Relaxed structures: Sc4InN5

One point defect at a time was put into Sc4InN5: N vacancy (site 1 of 3); O interstitial. The perfect cell has 30 atoms. Its lattice was held, and the atoms relaxed.

A neutral N vacancy (site 1 of 3) in Sc4InN5 (R-3m), 30-atom cell, relaxed in PBE (Quantum ESPRESSO):
29
Lattice="4.8383 -2.7934 0 4.8383 2.7934 0 -1.6128 0.9311 13.0707" pbc="T T T"
In 0 0.001 0.04
In 3.225 0 0.04
In 6.451 0 0.007
N 1.613 0.932 1.37
N 4.839 0.931 1.366
N 8.063 0.931 1.37
Sc 4.84 -0.927 2.665
Sc 3.227 1.862 2.665
Sc 6.448 1.859 2.665
N 0 0.004 3.931
N 3.222 -0.002 3.931
N 6.454 -0.002 3.931
Sc 3.226 -1.863 5.216
Sc 1.613 0.931 5.216
Sc 4.839 0.931 5.255
N 1.617 -0.929 6.554
N 4.838 -0.936 6.554
N 3.222 1.864 6.553
Sc 3.153 -0.042 7.775
Sc 6.525 -0.042 7.774
Sc 0 0.084 7.775
N 3.225 -1.862 9.144
N 1.612 0.931 9.144
Sc 4.838 -1.028 10.472
Sc 1.696 -0.883 10.472
Sc 3.142 1.911 10.473
N 3.238 0.007 11.657
N 6.437 0.008 11.657
N 4.838 2.779 11.657

A neutral O interstitial in Sc4InN5 (R-3m), 30-atom cell, relaxed in PBE (Quantum ESPRESSO):
31
Lattice="4.8383 -2.7934 0 4.8383 2.7934 0 -1.6128 0.9311 13.0707" pbc="T T T"
In 6.466 -0.134 0.095
In 3.338 0.035 0.095
In 9.594 0.035 0.095
N 1.628 0.934 1.472
N 4.832 0.897 1.472
N 8.1 0.898 1.472
Sc 4.853 -0.953 2.695
Sc 3.24 1.841 2.695
Sc 6.466 1.841 2.654
N 4.859 2.768 3.949
N 3.234 -0.025 3.951
N 6.466 -0.015 3.951
Sc 1.626 0.905 5.214
Sc 4.856 0.913 5.214
Sc 8.077 0.91 5.214
N 4.853 -0.96 6.478
N 3.247 1.845 6.478
N 6.459 1.845 6.479
Sc 3.241 -0.021 7.735
Sc 6.466 -0.022 7.735
Sc 4.853 2.772 7.753
N 1.655 0.925 9
N 4.853 0.878 9
N 8.051 0.925 9
Sc 4.853 -0.832 10.29
Sc 3.136 1.78 10.29
Sc 6.57 1.78 10.289
O 4.853 2.772 10.919
N 3.24 -0.022 11.594
N 6.466 -0.022 11.594
N 4.853 2.772 12.336
